Relaxed structures: WTe2

In a sheet of WTe2, every W atom was replaced by Mo or Re. Each began in the structure of WTe2, and the atoms and the in-plane lattice relaxed within its symmetry.

A sheet of ReTe2, unstable to distortion according to a learned potential, relaxed in PBE (VASP):
3
Lattice="3.711 0 0 -1.8555 3.2138 0 0 0 16.6019" pbc="T T F"
Te 0 2.143 6.65
Re 1.855 1.071 8.301
Te 0 2.143 9.952

A sheet of ReTe2, held on the lattice of WTe2, spin-polarized, relaxed in PBE (VASP):
3
Lattice="3.5572 0 0 -1.7786 3.0806 0 0 0 16.6459" pbc="T T F"
Te 0 2.054 6.572
Re 1.779 1.027 8.323
Te 0 2.054 10.074
